Relaxed structures: MnN

Biaxial strain was applied to MnN in the (100) plane. Positive strain is tensile. The atoms and the rest of the lattice relaxed, so that the only stress is the imposed one.

MnN (I4/mmm), -2% biaxial strain in the (100) plane, spin-polarized, relaxed in PBEsol:
{"group": "Immm", "cell": {"a": 2.843, "b": 2.939, "c": 3.958}, "sites": [["Mn", "2a", 0, 0, 0], ["N", "2c", 0, 0, 0.5]]}

MnN (I4/mmm), -2% biaxial strain in the (100) plane, spin-polarized, relaxed in r2SCAN:
{"group": "Immm", "cell": {"a": 2.916, "b": 3.005, "c": 4.062}, "sites": [["Mn", "2a", 0, 0, 0], ["N", "2c", 0, 0, 0.5]]}

MnN (I4/mmm), -1% biaxial strain in the (100) plane, spin-polarized, relaxed in PBEsol:
{"group": "Immm", "cell": {"a": 2.872, "b": 2.92, "c": 3.999}, "sites": [["Mn", "2a", 0, 0, 0], ["N", "2c", 0, 0, 0.5]]}

MnN (I4/mmm), -1% biaxial strain in the (100) plane, spin-polarized, relaxed in r2SCAN:
{"group": "Immm", "cell": {"a": 2.946, "b": 2.989, "c": 4.104}, "sites": [["Mn", "2a", 0, 0, 0], ["N", "2c", 0, 0, 0.5]]}

MnN (I4/mmm), +1% biaxial strain in the (100) plane, spin-polarized, relaxed in PBEsol:
{"group": "Immm", "cell": {"a": 2.884, "b": 2.93, "c": 4.079}, "sites": [["Mn", "2a", 0, 0, 0], ["N", "2c", 0, 0, 0.5]]}

MnN (I4/mmm), +1% biaxial strain in the (100) plane, spin-polarized, relaxed in r2SCAN:
{"group": "Immm", "cell": {"a": 2.962, "b": 3.005, "c": 4.187}, "sites": [["Mn", "2a", 0, 0, 0], ["N", "2c", 0, 0, 0.5]]}

MnN (I4/mmm), +2% biaxial strain in the (100) plane, spin-polarized, relaxed in PBEsol:
{"group": "Immm", "cell": {"a": 2.868, "b": 2.959, "c": 4.12}, "sites": [["Mn", "2a", 0, 0, 0], ["N", "2c", 0, 0, 0.5]]}

MnN (I4/mmm), +2% biaxial strain in the (100) plane, spin-polarized, relaxed in r2SCAN:
{"group": "Immm", "cell": {"a": 2.948, "b": 3.035, "c": 4.228}, "sites": [["Mn", "2a", 0, 0, 0], ["N", "2c", 0, 0, 0.5]]}

MnN (I4/mmm), +2% biaxial strain in the (100) plane, other dimensions held, spin-polarized, relaxed in PBEsol:
{"group": "Immm", "cell": {"a": 2.901, "b": 2.959, "c": 4.12}, "sites": [["Mn", "2a", 0, 0, 0], ["N", "2c", 0, 0, 0.5]]}

MnN (I4/mmm), +2% biaxial strain in the (100) plane, other dimensions held, spin-polarized, relaxed in r2SCAN:
{"group": "Immm", "cell": {"a": 2.976, "b": 3.035, "c": 4.228}, "sites": [["Mn", "2a", 0, 0, 0], ["N", "2c", 0, 0, 0.5]]}
